Monoclinic Pd3Al2GaO6 from first principles

This crystal was built from PdGaO2 (R-3m) by replacing 66.7% of the Ga by Al in an ordered pattern.

We optimised the atoms and lattice with plane-wave r2SCAN in our DFT code, keeping the symmetry. For comparison we relaxed it with the hybrid HSE06 (our DFT code) and PBEsol (our DFT code).

Computing times, on virtual CPUs of a shared AMD EPYC server
Method | k-points | One run
r2SCAN (our DFT code) | 7×7×5 | 61 s on 1 CPU
PBEsol (our DFT code) | 7×7×5 | 45 s on 1 CPU
r2SCAN (our DFT code, second run) | 7×7×5 | 50 s on 1 CPU
HSE06 (our DFT code) | 7×7×5 | 75 s on 6 CPUs
RPA@r2SCAN (VASP) | n/a | not given
PBEsol+DMFT (w2dynamics) | 8×8×6 | not given
One run is the wall time to compute the 12-atom cell from scratch, at fixed geometry with those k-points, plus any analysis of its bands, orbitals and charges, which differs between methods. The RPA's time for a cell covers about twenty starts of its program, on the primitive cell and several k-meshes, which count as one run. DMFT's k-points and times are for primitive cells, which can have fewer atoms, and one run covers its bands and all the iterations of its loop.

HSE06 tends to make a metal's bands too wide and its moments too large, so a GGA is often nearer to measurement. The density of states is a broadened average over interpolated bands, and can be 20% or more from the value at the Fermi level itself.

The crystal is monoclinic, C2/m (No. 12), with a = 4.959 Å, b = 8.590 Å, c = 6.230 Å, β = 105.4°. Its sites are O 8j (0.118, 0.172, 0.337), 4i (0.601, 0, 0.337); Al 4h (0, 1/3, 1/2); Ga 2c (0, 0, 1/2); Pd 4g (0, 0.169, 0), 2b (0, 1/2, 0).

Property | r2SCAN | HSE06 | PBEsol
Formation energy (eV/atom) | −1.960 | −1.879 | −1.799
Volume per atom (Å³) | 10.66 | 10.62 | 10.60
Bulk modulus (GPa) | n/a | n/a | 198
Density of states within 0.4 eV of E_F (states/eV per atom) | 0.14 | 0.08 | 0.17
Shear modulus (GPa) | n/a | n/a | 92
Debye temperature from elasticity (K) | n/a | n/a | 546

It has no band gap in r2SCAN, and the states at the Fermi level are mainly Pd d. It has none in HSE06 either. The machine-learned potential MACE-MPA-0 disagrees on the shear modulus, giving 35 GPa. Dynamical mean-field theory (PBEsol+DMFT in w2dynamics; U = 5.2 eV and J = 0.7 eV on Pd d; a static U of 8 eV on O p) describes the paramagnet at 600 K. Such results depend on U and J, and some true Mott insulators stay metals. The paramagnet is a Fermi liquid. It has a mass enhancement of 1.2 and no large unscreened d moment.

At 0 K, r2SCAN finds no imaginary vibration at the zone centre. Its r2SCAN energy of mixing from PdGaO2 and PdAlO2 in the R-3m structure is +5 meV/atom. The RPA's numerical error is about 5 meV per atom in a crystal with a clear gap and 15 in one without, or at times three times that, so it doesn't resolve smaller differences. In RPA@r2SCAN (VASP), at the r2SCAN geometry, this crystal's formation energy from the elements is −1.987 eV/atom, and its energy of mixing from PdGaO2 and PdAlO2 in the R-3m structure is −11.2 meV/atom.